Relaxed structures: Rb2AuBr3Cl

In Rb2AuBr3Cl, a fraction x of the Rb atoms was replaced by K. Every composition used one cell of 7 atoms with 2 of these sites, and the atoms and the lattice relaxed.

Rb2AuBr3Cl (Amm2), relaxed in LDA (VASP):
{"group": "Amm2", "cell": {"a": 4.321, "b": 10.024, "c": 10.416}, "sites": [["Au", "2b", 0.5, 0, 0.748], ["Br", "2b", 0.5, 0, 0.5064], ["Br", "4e", 0.5, 0.2461, 0.2502], ["Cl", "2b", 0.5, 0, 0.9803], ["Rb", "4d", 0, 0.2391, 0.0005]]}

Rb2AuBr3Cl (Amm2), relaxed in N12 (VASP):
{"group": "Amm2", "cell": {"a": 4.536, "b": 10.641, "c": 10.937}, "sites": [["Au", "2b", 0.5, 0, 0.7472], ["Br", "2b", 0.5, 0, 0.5146], ["Br", "4e", 0.5, 0.2411, 0.7503], ["Cl", "2b", 0.5, 0, 0.9711], ["Rb", "4d", 0, 0.2384, 0.0013]]}

Rb2AuBr3Cl (Amm2), relaxed in HISS (our DFT code):
{"group": "Amm2", "cell": {"a": 4.499, "b": 10.515, "c": 10.902}, "sites": [["Au", "2b", 0.5, 0, 0.7478], ["Br", "2b", 0.5, 0, 0.5157], ["Br", "4e", 0.5, 0.2444, 0.75], ["Cl", "2b", 0.5, 0, 0.9715], ["Rb", "4d", 0, 0.239, 0.0005]]}

Rb2AuBr3Cl (Amm2), relaxed in AM05 (SIESTA):
{"group": "Amm2", "cell": {"a": 4.544, "b": 10.42, "c": 10.865}, "sites": [["Au", "2b", 0.5, 0, 0.7486], ["Br", "2b", 0.5, 0, 0.5115], ["Br", "4e", 0.5, 0.2497, 0.75], ["Cl", "2b", 0.5, 0, 0.9765], ["Rb", "4d", 0, 0.2393, 0.9997]]}

KRbAuBr3Cl (Pm), relaxed in PBEsol (our DFT code):
{"group": "Pm", "cell": {"a": 7.256, "b": 4.327, "c": 7.5, "beta": 92.11}, "sites": [["Au", "1b", 0.7482, 0.5, 0.252], ["Br", "1b", 0.0061, 0.5, 0.4936], ["Br", "1b", 0.4938, 0.5, 0.0062], ["Br", "1b", 0.5036, 0.5, 0.4845], ["Cl", "1b", 0.9838, 0.5, 0.0283], ["K", "1a", 0.2392, 0, 0.2388], ["Rb", "1a", 0.7613, 0, 0.7606]]}

KRbAuBr3Cl (Pm), relaxed in LDA (VASP):
{"group": "Pm", "cell": {"a": 7.098, "b": 4.167, "c": 7.289, "beta": 92.29}, "sites": [["Au", "1b", 0.7481, 0.5, 0.2518], ["Br", "1b", 0.0108, 0.5, 0.4988], ["Br", "1b", 0.4886, 0.5, 0.0007], ["Br", "1b", 0.4996, 0.5, 0.4885], ["Cl", "1b", 0.9881, 0.5, 0.0247], ["K", "1a", 0.2392, 0, 0.2388], ["Rb", "1a", 0.7617, 0, 0.7608]]}

KRbAuBr3Cl (Pm), relaxed in N12 (VASP):
{"group": "Pm", "cell": {"a": 7.379, "b": 4.408, "c": 7.688, "beta": 92.09}, "sites": [["Au", "1b", 0.7486, 0.5, 0.2521], ["Br", "1b", 0.0029, 0.5, 0.4885], ["Br", "1b", 0.4971, 0.5, 0.012], ["Br", "1b", 0.5073, 0.5, 0.4792], ["Cl", "1b", 0.9807, 0.5, 0.0316], ["K", "1a", 0.238, 0, 0.2384], ["Rb", "1a", 0.7615, 0, 0.7622]]}

KRbAuBr3Cl (Pm), relaxed in r2SCAN+rVV10 (our DFT code):
{"group": "Pm", "cell": {"a": 7.296, "b": 4.233, "c": 7.517, "beta": 92.54}, "sites": [["Au", "1b", 0.7479, 0.5, 0.252], ["Br", "1b", 0.0075, 0.5, 0.4957], ["Br", "1b", 0.4917, 0.5, 0.004], ["Br", "1b", 0.5039, 0.5, 0.484], ["Cl", "1b", 0.9841, 0.5, 0.0285], ["K", "1a", 0.2391, 0, 0.2389], ["Rb", "1a", 0.7616, 0, 0.7607]]}

KRbAuBr3Cl (Pm), relaxed in HSE06 (our DFT code):
{"group": "Pm", "cell": {"a": 7.419, "b": 4.422, "c": 7.689, "beta": 92.17}, "sites": [["Au", "1b", 0.7481, 0.5, 0.2522], ["Br", "1b", 0.002, 0.5, 0.4898], ["Br", "1b", 0.4975, 0.5, 0.0105], ["Br", "1b", 0.5083, 0.5, 0.48], ["Cl", "1b", 0.9795, 0.5, 0.0324], ["K", "1a", 0.2389, 0, 0.2384], ["Rb", "1a", 0.7617, 0, 0.7607]]}

KRbAuBr3Cl (Pm), relaxed in HISS (our DFT code):
{"group": "Pm", "cell": {"a": 7.374, "b": 4.376, "c": 7.634, "beta": 92.17}, "sites": [["Au", "1b", 0.748, 0.5, 0.2523], ["Br", "1b", 0.0026, 0.5, 0.4906], ["Br", "1b", 0.4971, 0.5, 0.0096], ["Br", "1b", 0.5081, 0.5, 0.4806], ["Cl", "1b", 0.9795, 0.5, 0.0321], ["K", "1a", 0.2388, 0, 0.2381], ["Rb", "1a", 0.7619, 0, 0.7608]]}

KRbAuBr3Cl (Pm), relaxed in AM05 (SIESTA):
{"group": "Pm", "cell": {"a": 7.34, "b": 4.41, "c": 7.597, "beta": 92.5}, "sites": [["Au", "1b", 0.7487, 0.5, 0.2514], ["Br", "1b", 0.0076, 0.5, 0.4954], ["Br", "1b", 0.492, 0.5, 0.0047], ["Br", "1b", 0.5038, 0.5, 0.4838], ["Cl", "1b", 0.9847, 0.5, 0.028], ["K", "1a", 0.2384, 0, 0.2394], ["Rb", "1a", 0.7608, 0, 0.7613]]}

K2AuBr3Cl (Amm2), relaxed in PBEsol (our DFT code):
{"group": "Amm2", "cell": {"a": 4.219, "b": 10.109, "c": 10.507}, "sites": [["Au", "2b", 0.5, 0, 0.7481], ["Br", "2b", 0.5, 0, 0.5071], ["Br", "4e", 0.5, 0.2472, 0.25], ["Cl", "2b", 0.5, 0, 0.9804], ["K", "4d", 0, 0.2387, 0.0002]]}

K2AuBr3Cl (Amm2), relaxed in N12 (VASP):
{"group": "Amm2", "cell": {"a": 4.298, "b": 10.302, "c": 10.691}, "sites": [["Au", "2b", 0.5, 0, 0.7481], ["Br", "2b", 0.5, 0, 0.5107], ["Br", "4e", 0.5, 0.2487, 0.7499], ["Cl", "2b", 0.5, 0, 0.978], ["K", "4d", 0, 0.2374, 0.9997]]}

K2AuBr3Cl (Amm2), relaxed in HSE06 (our DFT code):
{"group": "Amm2", "cell": {"a": 4.312, "b": 10.33, "c": 10.753}, "sites": [["Au", "2b", 0.5, 0, 0.7479], ["Br", "2b", 0.5, 0, 0.5116], ["Br", "4e", 0.5, 0.2491, 0.7498], ["Cl", "2b", 0.5, 0, 0.9762], ["K", "4d", 0, 0.2383, 0.0004]]}

K2AuBr3Cl (Amm2), relaxed in HISS (our DFT code):
{"group": "Amm2", "cell": {"a": 4.271, "b": 10.265, "c": 10.691}, "sites": [["Au", "2b", 0.5, 0, 0.7478], ["Br", "2b", 0.5, 0, 0.5113], ["Br", "4e", 0.5, 0.2497, 0.7499], ["Cl", "2b", 0.5, 0, 0.9763], ["K", "4d", 0, 0.2382, 0.0004]]}
